Relaxed structures: V2Sn3Te10

In V2Sn3Te10, a fraction x of the V atoms was replaced by Mo. Every composition used one cell of 15 atoms with 2 of these sites, and the atoms and the lattice relaxed.

V2Sn3Te10 (C2/m), spin-polarized, relaxed in PBEsol (our DFT code):
{"group": "C2/m", "cell": {"a": 14.454, "b": 3.806, "c": 15.701, "beta": 101.83}, "sites": [["Sn", "2b", 0, 0.5, 0], ["Sn", "4i", 0.2059, 0.5, 0.6038], ["Te", "4i", 0.0292, 0.5, 0.1928], ["Te", "4i", 0.0531, 0, 0.6313], ["Te", "4i", 0.1429, 0.5, 0.4095], ["Te", "4i", 0.1523, 0, 0.9754], ["Te", "4i", 0.2356, 0.5, 0.7998], ["V", "4i", 0.1036, 0, 0.8022]]}

V2Sn3Te10 (C2/m), spin-polarized, relaxed in r2SCAN (VASP) (doubtful):
{"group": "C2/m", "cell": {"a": 15.443, "b": 3.903, "c": 15.54, "beta": 98.73}, "sites": [["Sn", "2b", 0, 0.5, 0], ["Sn", "4i", 0.2076, 0.5, 0.6043], ["Te", "4i", 0.0149, 0.5, 0.1906], ["Te", "4i", 0.0697, 0, 0.6273], ["Te", "4i", 0.142, 0, 0.9835], ["Te", "4i", 0.1539, 0.5, 0.4119], ["Te", "4i", 0.2373, 0.5, 0.7987], ["V", "4i", 0.1116, 0, 0.8048]]}

VMoSn3Te10 (Cm), spin-polarized, unstable to distortion according to a learned potential, relaxed in r2SCAN (VASP) (doubtful):
{"group": "Cm", "cell": {"a": 15.063, "b": 3.957, "c": 15.772, "beta": 97.76}, "sites": [["Mo", "2a", 0.3913, 0.5, 0.1966], ["Sn", "2a", 0.0059, 0.5, 0.9979], ["Sn", "2a", 0.2047, 0.5, 0.6053], ["Sn", "2a", 0.2885, 0, 0.3976], ["Te", "2a", 0.0208, 0.5, 0.1888], ["Te", "2a", 0.0649, 0, 0.6281], ["Te", "2a", 0.1472, 0, 0.9795], ["Te", "2a", 0.1494, 0.5, 0.414], ["Te", "2a", 0.2382, 0.5, 0.794], ["Te", "2a", 0.263, 0, 0.2051], ["Te", "2a", 0.3442, 0, 0.5853], ["Te", "2a", 0.3582, 0.5, 0.0214], ["Te", "2a", 0.432, 0.5, 0.3719], ["Te", "2a", 0.4815, 0, 0.811], ["V", "2a", 0.1105, 0, 0.8033]]}

Mo2Sn3Te10 (C2/m), unstable to distortion according to a learned potential, relaxed in r2SCAN (VASP):
{"group": "C2/m", "cell": {"a": 15.215, "b": 3.834, "c": 15.979, "beta": 98.48}, "sites": [["Mo", "4i", 0.1066, 0, 0.8045], ["Sn", "2b", 0, 0.5, 0], ["Sn", "4i", 0.2106, 0.5, 0.6026], ["Te", "4i", 0.0242, 0.5, 0.188], ["Te", "4i", 0.0651, 0, 0.6339], ["Te", "4i", 0.1472, 0, 0.9747], ["Te", "4i", 0.15, 0.5, 0.4157], ["Te", "4i", 0.2355, 0.5, 0.793]]}
